Ce2N2Cl5 (Cmmm)

This crystal was derived from U2O2Cl5 (Cmmm) by replacing U by Ce, then replacing O by N.

Structure relaxed by PBEsol in the program VASP. Also run on that structure: the hybrid HSE06 (our DFT code). Relaxed separately: the machine-learned potential SevenNet-0 and r2SCAN (our DFT code).

Computing times, on virtual CPUs of a shared AMD EPYC server
Method | k-points | One run
PBEsol (VASP) | 4×4×7 | not given
r2SCAN (our DFT code) | 4×4×7 | 30 s on 1 CPU
HSE06 (our DFT code) | 4×4×7 | 72 s on 16 CPUs
SevenNet-0 | n/a | under 1 s on 1 CPU
One run is the wall time to compute the 9-atom cell from scratch, at fixed geometry with those k-points, plus any analysis of its bands, orbitals and charges, which differs between methods.

A machine-learned potential finds that this structure, once disturbed, distorts and gains at least 13 meV per atom. HSE06 tends to make a metal's bands too wide and its moments too large, so a GGA is often nearer to measurement. The density of states is a broadened average over interpolated bands, and can be 20% or more from the value at the Fermi level itself.

Property | PBEsol | HSE06 | SevenNet-0 | r2SCAN
Formation energy (eV/atom) | −1.003 | n/a | −1.197 | −1.153
Volume per atom (Å³) | 25.94 | n/a | 29.87 | 26.91
Bulk modulus (GPa) | n/a | n/a | 22 | n/a
Density of states at E_F (states/eV per atom) | 1.10 | 0.68 | n/a | 1.18

It has no band gap in PBEsol, and the states at the Fermi level are mainly Cl p and N p. It has none in HSE06 either. The hybrid HSE06 in the program VASP has no result, as it failed a test of convergence.

At 0 K, r2SCAN finds almost no stiffness against one strain.

The crystal is orthorhombic (Cmmm). Its primitive cell in fractional coordinates:
a, b, c = 8.05, 8.05, 4.068 Å; α, β, γ = 90°, 90°, 117.67°
N 0.2035 0.7965 0.5
N 0.7965 0.2035 0.5
Cl 0.8252 0.5587 0
Cl 0.1748 0.4413 0
Cl 0 0 0
Cl 0.5587 0.8252 0
Cl 0.4413 0.1748 0
Ce 0.203 0.797 0
Ce 0.797 0.203 0